Relaxed structures: BaIrSnGe

Films of BaIrSnGe with (100) faces were cut to different thicknesses. Each has the bulk's composition, and bare surfaces. Indices refer to the conventional cell of the ordered crystal (P4/nmm). The in-plane lattice was held at the bulk's, and all atoms relaxed.

BaIrSnGe (P4/nmm), relaxed in PBEsol:
{"group": "P4/nmm", "origin": 2, "cell": {"a": 4.192, "c": 11.901}, "sites": [["Ba", "2c", 0.25, 0.25, 0.7581], ["Ge", "2c", 0.25, 0.25, 0.1086], ["Ir", "2a", 0.25, 0.75, 0], ["Sn", "2b", 0.25, 0.75, 0.5]]}

BaIrSnGe (P4/nmm), relaxed in r2SCAN+D3(BJ):
{"group": "P4/nmm", "origin": 2, "cell": {"a": 4.203, "c": 12.038}, "sites": [["Ba", "2c", 0.25, 0.25, 0.7562], ["Ge", "2c", 0.25, 0.25, 0.1063], ["Ir", "2a", 0.25, 0.75, 0], ["Sn", "2b", 0.25, 0.75, 0.5]]}

The (100) surface of BaIrSnGe (P4/nmm), 4.2 Å film, relaxed in r2SCAN:
8
Lattice="4.2232 0 0 0 12.133 0 0 0 15.0958" pbc="T T F"
Ge 2.112 11.686 5.836
Ir 0 12.056 6.699
Ba 2.112 2.733 6.958
Sn 2.112 6.815 7.135
Sn 0 5.318 7.96
Ba 0 9.4 8.138
Ir 2.112 0.077 8.397
Ge 0 0.447 9.26

The (100) surface of BaIrSnGe (P4/nmm), 4.2 Å film, relaxed in PBEsol:
8
Lattice="4.1917 0 0 0 11.9015 0 0 0 15.0958" pbc="T T F"
Ge 2.096 11.354 5.831
Ir 0 11.782 6.71
Ba 2.096 2.638 6.828
Sn 2.096 6.725 7.176
Sn 0 5.176 7.92
Ba 0 9.264 8.268
Ir 2.096 0.119 8.386
Ge 0 0.548 9.265

The (100) surface of BaIrSnGe (P4/nmm), 4.2 Å film, relaxed in r2SCAN+D3(BJ):
8
Lattice="4.2024 0 0 0 12.0401 0 0 0 15.0958" pbc="T T F"
Ge 2.101 11.517 5.841
Ir 0 11.924 6.703
Ba 2.101 2.7 6.85
Sn 2.101 6.786 7.158
Sn 0 5.254 7.938
Ba 0 9.341 8.246
Ir 2.101 0.117 8.393
Ge 0 0.523 9.255

The (100) surface of BaIrSnGe (P4/nmm), 6.3 Å film, relaxed in r2SCAN:
12
Lattice="4.2232 0 0 0 12.133 0 0 0 17.1917" pbc="T T F"
Ba 2.112 2.417 5.845
Ge 2.112 11.258 6.42
Ir 0 0.235 6.749
Sn 0 6.041 7.118
Ir 2.112 0.381 8.596
Ge 0 1.8 8.596
Sn 2.112 4.554 8.596
Ba 0 9.578 8.596
Sn 0 6.041 10.074
Ir 0 0.235 10.443
Ge 2.112 11.258 10.772
Ba 2.112 2.417 11.346

The (100) surface of BaIrSnGe (P4/nmm), 6.3 Å film, relaxed in PBEsol:
12
Lattice="4.1917 0 0 0 11.9015 0 0 0 17.1917" pbc="T T F"
Ba 2.096 2.351 5.823
Ge 2.096 11.012 6.461
Ir 0 0.259 6.791
Sn 0 5.88 7.108
Ir 2.096 0.449 8.596
Ge 0 1.901 8.596
Sn 2.096 4.402 8.596
Ba 0 9.387 8.596
Sn 0 5.88 10.084
Ir 0 0.259 10.401
Ge 2.096 11.012 10.73
Ba 2.096 2.351 11.368

The (100) surface of BaIrSnGe (P4/nmm), 6.3 Å film, relaxed in r2SCAN+D3(BJ):
12
Lattice="4.2024 0 0 0 12.0401 0 0 0 17.1917" pbc="T T F"
Ba 2.101 2.414 5.821
Ge 2.101 11.161 6.423
Ir 0 0.246 6.749
Sn 0 5.981 7.114
Ir 2.101 0.386 8.596
Ge 0 1.817 8.596
Sn 2.101 4.493 8.596
Ba 0 9.486 8.596
Sn 0 5.981 10.078
Ir 0 0.246 10.442
Ge 2.101 11.161 10.769
Ba 2.101 2.414 11.371

The (100) surface of BaIrSnGe (P4/nmm), 8.4 Å film, relaxed in r2SCAN:
16
Lattice="4.2232 0 0 0 12.133 0 0 0 19.2875" pbc="T T F"
Ba 2.112 2.287 5.974
Ge 2.112 11.18 6.267
Ir 0 0.085 6.685
Sn 0 4.358 8.151
Ba 0 9.314 8.255
Sn 2.112 6.366 8.399
Ir 2.112 0.127 8.619
Ge 0 1.368 8.733
Ge 2.112 10.765 10.555
Ir 0 12.006 10.668
Sn 0 5.767 10.888
Ba 2.112 2.819 11.033
Sn 2.112 7.775 11.137
Ir 2.112 12.048 12.602
Ge 0 0.953 13.021
Ba 0 9.846 13.314

The (100) surface of BaIrSnGe (P4/nmm), 8.4 Å film, relaxed in PBEsol:
16
Lattice="4.1917 0 0 0 11.9015 0 0 0 19.2875" pbc="T T F"
Ba 2.096 2.181 5.973
Ge 2.096 10.872 6.293
Ir 0 0.043 6.698
Sn 0 4.236 8.113
Ba 0 9.118 8.311
Sn 2.096 6.247 8.435
Ir 2.096 0.109 8.622
Ge 0 1.375 8.721
Ge 2.096 10.527 10.566
Ir 0 11.792 10.666
Sn 0 5.654 10.853
Ba 2.096 2.783 10.976
Sn 2.096 7.666 11.174
Ir 2.096 11.859 12.589
Ge 0 1.029 12.994
Ba 0 9.721 13.315

The (100) surface of BaIrSnGe (P4/nmm), 8.4 Å film, relaxed in r2SCAN+D3(BJ):
16
Lattice="4.2024 0 0 0 12.0401 0 0 0 19.2875" pbc="T T F"
Ba 2.101 2.277 5.954
Ge 2.101 11.079 6.261
Ir 0 0.091 6.68
Sn 0 4.304 8.157
Ba 0 9.234 8.248
Sn 2.101 6.309 8.402
Ir 2.101 0.123 8.617
Ge 0 1.366 8.733
Ge 2.101 10.674 10.555
Ir 0 11.917 10.671
Sn 0 5.731 10.886
Ba 2.101 2.806 11.04
Sn 2.101 7.736 11.131
Ir 2.101 11.949 12.607
Ge 0 0.961 13.026
Ba 0 9.763 13.334

The (100) surface of BaIrSnGe (P4/nmm), 10.5 Å film, relaxed in r2SCAN:
20
Lattice="4.2232 0 0 0 12.133 0 0 0 21.3834" pbc="T T F"
Ba 2.112 2.258 5.801
Ge 2.112 11.185 6.401
Ir 0 0.128 6.738
Sn 0 4.496 7.686
Sn 2.112 6.335 8.415
Ba 0 9.439 8.397
Ir 2.112 0.325 8.648
Ge 0 1.61 8.638
Ir 0 0.272 10.692
Ba 2.112 3.28 10.692
Sn 0 6.402 10.692
Ge 2.112 11.105 10.692
Ir 2.112 0.325 12.735
Ge 0 1.61 12.745
Sn 2.112 6.335 12.968
Ba 0 9.439 12.986
Sn 0 4.496 13.698
Ir 0 0.128 14.646
Ge 2.112 11.185 14.982
Ba 2.112 2.258 15.582

The (100) surface of BaIrSnGe (P4/nmm), 10.5 Å film, relaxed in PBEsol:
20
Lattice="4.1917 0 0 0 11.9015 0 0 0 21.3834" pbc="T T F"
Ba 2.096 2.21 5.87
Ge 2.096 10.919 6.422
Ir 0 0.123 6.757
Sn 0 4.414 7.748
Sn 2.096 6.284 8.438
Ba 0 9.28 8.436
Ir 2.096 0.317 8.661
Ge 0 1.618 8.656
Ir 0 0.257 10.692
Ba 2.096 3.218 10.692
Sn 0 6.204 10.692
Ge 2.096 10.84 10.692
Ir 2.096 0.317 12.723
Ge 0 1.618 12.727
Sn 2.096 6.284 12.945
Ba 0 9.28 12.947
Sn 0 4.414 13.636
Ir 0 0.123 14.627
Ge 2.096 10.919 14.961
Ba 2.096 2.21 15.513

The (100) surface of BaIrSnGe (P4/nmm), 10.5 Å film, relaxed in r2SCAN+D3(BJ):
20
Lattice="4.2024 0 0 0 12.0401 0 0 0 21.3834" pbc="T T F"
Ba 2.101 2.246 5.789
Ge 2.101 11.08 6.407
Ir 0 0.128 6.738
Sn 0 4.458 7.688
Sn 2.101 6.298 8.419
Ba 0 9.355 8.412
Ge 0 1.615 8.637
Ir 2.101 0.326 8.65
Ir 0 0.28 10.692
Ba 2.101 3.263 10.692
Sn 0 6.34 10.692
Ge 2.101 11.013 10.692
Ir 2.101 0.326 12.733
Ge 0 1.615 12.747
Sn 2.101 6.298 12.964
Ba 0 9.355 12.971
Sn 0 4.458 13.696
Ir 0 0.128 14.645
Ge 2.101 11.08 14.977
Ba 2.101 2.246 15.594
